Crystal record: SrAu2GeSn (Imm2)

SrAu2GeSn was built from SrAg2GaSn (Imm2) by replacing Ag by Au, then replacing Ga by Ge.

Structure relaxed by r2SCAN in a DFT program. Relaxed separately: PBEsol and the machine-learned potential PET-OMat-S.

Computing times, on virtual CPUs of a shared AMD EPYC server
Method | k-points | One run
r2SCAN | 10×10×10 | 2.7 min on 1 CPU
PBEsol | 10×10×10 | 85 s on 1 CPU
r2SCAN+rVV10 | 10×10×10 | 83 s on 1 CPU
HSE06 | 8×8×8 | 52 s on 8 CPUs
PET-OMat-S | n/a | under 1 s on 1 CPU
One run is the wall time to compute the 5-atom cell from scratch, at fixed geometry with those k-points, plus any analysis of its bands, orbitals and charges, which differs between methods.

The density of states is a broadened average over interpolated bands, and can be 20% or more from the value at the Fermi level itself.

The crystal is orthorhombic (Imm2). Its primitive cell in extended XYZ format, in Å:
5
Lattice="-4.3225 0 0 0 4.4986 0 2.1612 -2.2493 -5.9332" pbc="T T T"
Ge 0 0 -4.659
Sr -2.161 2.249 -5.925
Au -2.161 2.249 -1.242
Au 0 2.249 -3.276
Sn -2.161 0 -2.877

At 0 K, r2SCAN finds no imaginary vibration at the zone centre, though PET-OMat-S finds a vibration that is very soft or unstable.

Property | r2SCAN | PBEsol | PET-OMat-S
Formation energy (eV/atom) | −0.521 | −0.529 | −0.511
Volume per atom (Å³) | 23.07 | 22.47 | 24.04
Bulk modulus (GPa) | n/a | 75 | 56
Density of states at E_F (states/eV per atom) | 0.28 | 0.30 | n/a
Shear modulus (GPa) | n/a | 22 | 14
Debye temperature from elasticity (K) | n/a | 177 | 144
Highest phonon at Γ (cm⁻¹) | 214 | 222 | 197

It has no band gap in r2SCAN. It has none in HSE06 either.